Relaxed structures: KTlCu4Nb2S8

Biaxial strain was applied to KTlCu4Nb2S8 in the (100) plane. Positive strain is tensile. Indices refer to the conventional cell of the ordered crystal (Pm). The atoms and the rest of the lattice relaxed, so that the only stress is the imposed one.

KTlCu4Nb2S8 (Pm), relaxed in r2SCAN:
{"group": "Pm", "cell": {"a": 5.512, "b": 7.429, "c": 9.552, "beta": 105.8}, "sites": [["Cu", "1a", 0.6449, 0, 0.7913], ["Cu", "1b", 0.8447, 0.5, 0.2099], ["Cu", "2c", 0.263, 0.2498, 0.9994], ["K", "1b", 0.8096, 0.5, 0.6422], ["Nb", "1a", 0.1375, 0, 0.7759], ["Nb", "1b", 0.3499, 0.5, 0.2221], ["S", "1a", 0.0031, 0, 0.9872], ["S", "1a", 0.7856, 0, 0.5826], ["S", "1b", 0.0142, 0.5, 0.012], ["S", "1b", 0.1853, 0.5, 0.417], ["S", "2c", 0.3899, 0.2497, 0.7885], ["S", "2c", 0.591, 0.2502, 0.2099], ["Tl", "1a", 0.2248, 0, 0.3641]]}

KTlCu4Nb2S8 (Pm), -2% biaxial strain in the (100) plane, relaxed in r2SCAN:
{"group": "Pm", "cell": {"a": 5.537, "b": 7.279, "c": 9.362, "beta": 105.19}, "sites": [["Cu", "1a", 0.6475, 0, 0.7886], ["Cu", "1b", 0.8445, 0.5, 0.2136], ["Cu", "2c", 0.2674, 0.2491, 0.9996], ["K", "1b", 0.8035, 0.5, 0.6416], ["Nb", "1a", 0.1395, 0, 0.7713], ["Nb", "1b", 0.3494, 0.5, 0.2258], ["S", "1a", 0.002, 0, 0.9864], ["S", "1a", 0.7902, 0, 0.5764], ["S", "1b", 0.0168, 0.5, 0.0134], ["S", "1b", 0.1809, 0.5, 0.4235], ["S", "2c", 0.3927, 0.2534, 0.7846], ["S", "2c", 0.5909, 0.2464, 0.2125], ["Tl", "1a", 0.2112, 0, 0.366]]}

KTlCu4Nb2S8 (Pm), -2% biaxial strain in the (100) plane, relaxed in PBEsol:
{"group": "Pm", "cell": {"a": 5.482, "b": 7.162, "c": 9.187, "beta": 105.36}, "sites": [["Cu", "1a", 0.6457, 0, 0.7859], ["Cu", "1b", 0.8461, 0.5, 0.2166], ["Cu", "2c", 0.2671, 0.2489, 0.9996], ["K", "1b", 0.8034, 0.5, 0.6412], ["Nb", "1a", 0.1375, 0, 0.7681], ["Nb", "1b", 0.3509, 0.5, 0.2285], ["S", "1a", 0.784, 0, 0.5699], ["S", "1a", 0.9993, 0, 0.987], ["S", "1b", 0.0136, 0.5, 0.013], ["S", "1b", 0.1822, 0.5, 0.4296], ["S", "2c", 0.3935, 0.2568, 0.7827], ["S", "2c", 0.5944, 0.2427, 0.2143], ["Tl", "1a", 0.2147, 0, 0.3667]]}

KTlCu4Nb2S8 (Pm), -1% biaxial strain in the (100) plane, relaxed in r2SCAN:
{"group": "Pm", "cell": {"a": 5.523, "b": 7.354, "c": 9.457, "beta": 105.48}, "sites": [["Cu", "1a", 0.6463, 0, 0.7898], ["Cu", "1b", 0.8446, 0.5, 0.2118], ["Cu", "2c", 0.2652, 0.2495, 0.9995], ["K", "1b", 0.8064, 0.5, 0.642], ["Nb", "1a", 0.1387, 0, 0.7735], ["Nb", "1b", 0.3496, 0.5, 0.224], ["S", "1a", 0.0025, 0, 0.9867], ["S", "1a", 0.7882, 0, 0.5794], ["S", "1b", 0.0155, 0.5, 0.0127], ["S", "1b", 0.183, 0.5, 0.4203], ["S", "2c", 0.3915, 0.2516, 0.7865], ["S", "2c", 0.5909, 0.2482, 0.2112], ["Tl", "1a", 0.2174, 0, 0.3653]]}

KTlCu4Nb2S8 (Pm), -1% biaxial strain in the (100) plane, relaxed in PBEsol:
{"group": "Pm", "cell": {"a": 5.469, "b": 7.235, "c": 9.281, "beta": 105.58}, "sites": [["Cu", "1a", 0.6452, 0, 0.7873], ["Cu", "1b", 0.8455, 0.5, 0.2146], ["Cu", "2c", 0.2647, 0.2494, 0.9995], ["K", "1b", 0.8059, 0.5, 0.6414], ["Nb", "1a", 0.1375, 0, 0.7707], ["Nb", "1b", 0.3505, 0.5, 0.2264], ["S", "1a", 0.7834, 0, 0.5733], ["S", "1a", 0, 0, 0.9874], ["S", "1b", 0.0122, 0.5, 0.0123], ["S", "1b", 0.1832, 0.5, 0.426], ["S", "2c", 0.3931, 0.255, 0.7849], ["S", "2c", 0.5937, 0.2447, 0.2129], ["Tl", "1a", 0.2213, 0, 0.3661]]}

KTlCu4Nb2S8 (Pm), +1% biaxial strain in the (100) plane, relaxed in r2SCAN:
{"group": "Pm", "cell": {"a": 5.503, "b": 7.502, "c": 9.649, "beta": 106.18}, "sites": [["Cu", "1a", 0.6428, 0, 0.793], ["Cu", "1b", 0.8452, 0.5, 0.208], ["Cu", "2c", 0.2607, 0.25, 0.9995], ["K", "1b", 0.814, 0.5, 0.6426], ["Nb", "1a", 0.1357, 0, 0.7783], ["Nb", "1b", 0.3505, 0.5, 0.2203], ["S", "1a", 0.0033, 0, 0.9878], ["S", "1a", 0.7818, 0, 0.586], ["S", "1b", 0.013, 0.5, 0.0114], ["S", "1b", 0.1883, 0.5, 0.4138], ["S", "2c", 0.3877, 0.2479, 0.7907], ["S", "2c", 0.5916, 0.2521, 0.2086], ["Tl", "1a", 0.233, 0, 0.3613]]}

KTlCu4Nb2S8 (Pm), +1% biaxial strain in the (100) plane, relaxed in PBEsol:
{"group": "Pm", "cell": {"a": 5.45, "b": 7.381, "c": 9.469, "beta": 106.07}, "sites": [["Cu", "1a", 0.6429, 0, 0.7911], ["Cu", "1b", 0.8447, 0.5, 0.2104], ["Cu", "2c", 0.2597, 0.25, 0.9995], ["K", "1b", 0.8127, 0.5, 0.6415], ["Nb", "1a", 0.1358, 0, 0.776], ["Nb", "1b", 0.3499, 0.5, 0.2223], ["S", "1a", 0.0008, 0, 0.9889], ["S", "1a", 0.7795, 0, 0.5809], ["S", "1b", 0.0094, 0.5, 0.0108], ["S", "1b", 0.1857, 0.5, 0.4188], ["S", "2c", 0.3906, 0.251, 0.7896], ["S", "2c", 0.5929, 0.2487, 0.2098], ["Tl", "1a", 0.2394, 0, 0.3615]]}

KTlCu4Nb2S8 (Pm), +2% biaxial strain in the (100) plane, relaxed in r2SCAN:
{"group": "Pm", "cell": {"a": 5.499, "b": 7.576, "c": 9.717, "beta": 106.14}, "sites": [["Cu", "1a", 0.3596, 0, 0.2062], ["Cu", "1b", 0.1553, 0.5, 0.7949], ["Cu", "2c", 0.7414, 0.2498, 0.9997], ["K", "1a", 0.8231, 0, 0.6428], ["Nb", "1a", 0.8665, 0, 0.2186], ["Nb", "1b", 0.6481, 0.5, 0.7808], ["S", "1a", 0.2179, 0, 0.4107], ["S", "1a", 0.999, 0, 0.0108], ["S", "1b", 0.8139, 0.5, 0.5898], ["S", "1b", 0.9855, 0.5, 0.9888], ["S", "2c", 0.4085, 0.2541, 0.7929], ["S", "2c", 0.6144, 0.2458, 0.2075], ["Tl", "1b", 0.1149, 0.5, 0.3564]]}

KTlCu4Nb2S8 (Pm), +2% biaxial strain in the (100) plane, relaxed in PBEsol:
{"group": "Pm", "cell": {"a": 5.446, "b": 7.454, "c": 9.562, "beta": 106.38}, "sites": [["Cu", "1a", 0.6409, 0, 0.7935], ["Cu", "1b", 0.8448, 0.5, 0.2083], ["Cu", "2c", 0.257, 0.2502, 0.9997], ["K", "1b", 0.8175, 0.5, 0.6419], ["Nb", "1a", 0.134, 0, 0.7789], ["Nb", "1b", 0.35, 0.5, 0.2203], ["S", "1a", 0.001, 0, 0.99], ["S", "1a", 0.7758, 0, 0.5853], ["S", "1b", 0.0081, 0.5, 0.0101], ["S", "1b", 0.1878, 0.5, 0.4151], ["S", "2c", 0.3884, 0.249, 0.792], ["S", "2c", 0.5931, 0.2509, 0.2082], ["Tl", "1a", 0.2505, 0, 0.3567]]}

KTlCu4Nb2S8 (Pm), +2% biaxial strain in the (100) plane, other dimensions held, relaxed in r2SCAN:
{"group": "Pm", "cell": {"a": 5.52, "b": 7.576, "c": 9.744, "beta": 106.13}, "sites": [["Cu", "1a", 0.6421, 0, 0.7957], ["Cu", "1b", 0.8431, 0.5, 0.2057], ["Cu", "2c", 0.2575, 0.25, 0.9996], ["K", "1b", 0.8185, 0.5, 0.6434], ["Nb", "1a", 0.1351, 0, 0.7811], ["Nb", "1b", 0.3481, 0.5, 0.2177], ["S", "1a", 0.0031, 0, 0.9887], ["S", "1a", 0.7819, 0, 0.5911], ["S", "1b", 0.012, 0.5, 0.0109], ["S", "1b", 0.1861, 0.5, 0.4092], ["S", "2c", 0.3864, 0.2456, 0.7931], ["S", "2c", 0.5889, 0.2545, 0.2063], ["Tl", "1a", 0.252, 0, 0.3587]]}

KTlCu4Nb2S8 (Pm), +2% biaxial strain in the (100) plane, other dimensions held, relaxed in PBEsol:
{"group": "Pm", "cell": {"a": 5.466, "b": 7.454, "c": 9.563, "beta": 106.1}, "sites": [["Cu", "1a", 0.6422, 0, 0.794], ["Cu", "1b", 0.8429, 0.5, 0.208], ["Cu", "2c", 0.2565, 0.2501, 0.9996], ["K", "1b", 0.8167, 0.5, 0.6419], ["Nb", "1a", 0.1352, 0, 0.7791], ["Nb", "1b", 0.3478, 0.5, 0.2197], ["S", "1a", 0.001, 0, 0.99], ["S", "1a", 0.7791, 0, 0.5863], ["S", "1b", 0.0084, 0.5, 0.0101], ["S", "1b", 0.1841, 0.5, 0.4141], ["S", "2c", 0.3893, 0.2487, 0.7922], ["S", "2c", 0.5907, 0.2512, 0.2074], ["Tl", "1a", 0.2571, 0, 0.3583]]}
